Cubic Rh2VAl from first principles

This crystal was built from Co2FeAl (Fm-3m) by replacing Co by Mn, then replacing Fe by V, then replacing Mn by Rh.

Method
PBEsol: plane-wave DFT (Quantum ESPRESSO), gave the structure
r2SCAN+SOC: meta-GGA DFT (VASP), at the PBEsol geometry
PET-OMat-S: machine-learned potential, relaxed for itself
MVS: meta-GGA DFT (VASP), at the PBEsol geometry

Computing times, on virtual CPUs of a shared Intel Xeon server
Method | k-points | One run
PBEsol (Quantum ESPRESSO) | 11×11×11 | 83 s on 2 CPUs
MVS (VASP) | 11×11×11 | not given
r2SCAN+SOC (VASP) | 11×11×11 | not given
RPA@PBEsol (VASP) | n/a | not given
PET-OMat-S | n/a | under 1 s on 1 CPU
PBEsol+DMFT (w2dynamics) | 18×18×18 | not given
One run is the wall time to compute the 4-atom cell from scratch, at fixed geometry with those k-points, plus any analysis of its bands, orbitals and charges, which differs between methods. The RPA's time for a cell covers about twenty starts of its program, on the primitive cell and several k-meshes, which count as one run. DMFT's k-points and times are for primitive cells, which can have fewer atoms, and one run covers its bands and all the iterations of its loop.

A machine-learned potential finds that this structure, once disturbed, distorts and gains at least 36 meV per atom. The Fermi velocity is from interpolated bands, which at times puts it 10 to 20% too low. MVS is the meta-GGA “made very simple”, a forerunner of SCAN. The density of states is a broadened average over interpolated bands, and can be 20% or more from the value at the Fermi level itself. Bulk Rh2VAl was computed with parallel spins. At its relaxed geometry under PBEsol, the lower of two antiparallel starts ends about 15 meV per magnetic atom higher, and no other order was tried.

Structure
The crystal is cubic, Fm-3m (No. 225), with a = 5.988 Å. Its sites are Al 4b (0, 0, 1/2); V 4a (0, 0, 0); Rh 8c (1/4, 1/4, 1/4).

Properties
Property | PBEsol | r2SCAN+SOC | PET-OMat-S | MVS
Formation energy (eV/atom) | −0.635 | n/a | −0.639 | n/a
Spin moment per atom (μB) | 0.40 | 0.48 | n/a | 0.46
Volume per atom (Å³) | 13.42 | n/a | 13.86 | n/a
Density of states at E_F (states/eV per atom) | 1.33 | 1.02 | n/a | 1.20
Mean Fermi velocity (10⁵ m/s) | 1.8 | n/a | n/a | 1.8

It has no band gap in PBEsol, and the states at the Fermi level are mainly V d and Rh d. Dynamical mean-field theory (PBEsol+DMFT in w2dynamics; U = 4.5 eV and J = 0.67 eV on Rh d; U = 4.9 eV and J = 0.64 eV on V d) describes the paramagnet at 600 K. Such results depend on U and J. The paramagnet is a metal whose quasiparticles are damped, so its mass enhancement is rough. It has a mass enhancement of 1.7 and unscreened d moments of up to 1.1 μB.

Stability
At 0 K, PET-OMat-S finds it unstable against strain. The RPA's numerical error is about 5 meV per atom in a crystal with a clear gap and 15 in one without (40 in a magnetic metal), or at times three times that, so it doesn't resolve smaller differences. In RPA@PBEsol (VASP), at the PBEsol geometry and so with some strain energy, this crystal's formation energy from the elements is −0.697 eV/atom.